Relaxed structures: UPS

One point defect at a time was put into UPS: P vacancy; P-on-S antisite; O interstitial. The perfect cell has 24 atoms. In each cell the atoms and the lattice relaxed.

A neutral P vacancy in UPS (P4/nmm), 24-atom cell, spin-polarized, relaxed in PBEsol:
{"group": "I-4m2", "cell": {"a": 7.437, "c": 15.341}, "sites": [["P", "2b", 0, 0, 0.5], ["P", "4f", 0, 0.5, 0.0019], ["P", "8g", 0.2468, 0.2468, 0.5], ["S", "8i", 0, 0.2458, 0.1752], ["S", "8i", 0, 0.2502, 0.6814], ["U", "8i", 0, 0.249, 0.3558], ["U", "8i", 0, 0.2538, 0.8612]]}

A neutral P-on-S antisite in UPS (P4/nmm), 24-atom cell, spin-polarized, relaxed in PBEsol:
{"group": "I4mm", "cell": {"a": 7.435, "c": 15.451}, "sites": [["P", "2a", 0, 0, 0.3228], ["P", "8d", 0, 0.2428, 0.4994], ["P", "8d", 0, 0.2431, 0.0002], ["S", "2a", 0, 0, 0.8201], ["S", "4b", 0, 0.5, 0.3198], ["S", "8c", 0.25, 0.25, 0.6797], ["U", "2a", 0, 0, 0.144], ["U", "2a", 0, 0, 0.6424], ["U", "4b", 0, 0.5, 0.1386], ["U", "8c", 0.2497, 0.2497, 0.8591]]}

A neutral O interstitial in UPS (P4/nmm), 24-atom cell, spin-polarized, relaxed in PBEsol:
25
Lattice="0 7.4807 -0.025 -7.4592 0 0 3.7296 3.7151 7.8879" pbc="T T T"
P -1.865 1.649 0.025
P -7.359 3.743 -0.001
P -3.83 3.743 -0.001
P -5.594 5.509 0.041
P -1.865 5.654 0.031
P -3.61 7.403 0
P -0.12 7.403 0
O -5.594 1.688 1.182
U -1.865 3.625 2.161
U -5.594 3.629 2.325
U -5.594 7.324 2.321
U -1.865 7.385 2.3
S -3.706 5.487 2.891
S -0.024 5.487 2.891
S -3.652 1.774 3.029
S -0.078 1.774 3.029
S 1.865 3.62 5.081
S -1.865 3.655 5.07
S -1.865 7.379 5.072
S 1.865 7.395 5.1
U -3.764 5.501 5.688
U 0.035 5.5 5.688
U -3.721 9.258 5.724
U -0.008 9.258 5.724
P -1.865 5.835 7.521
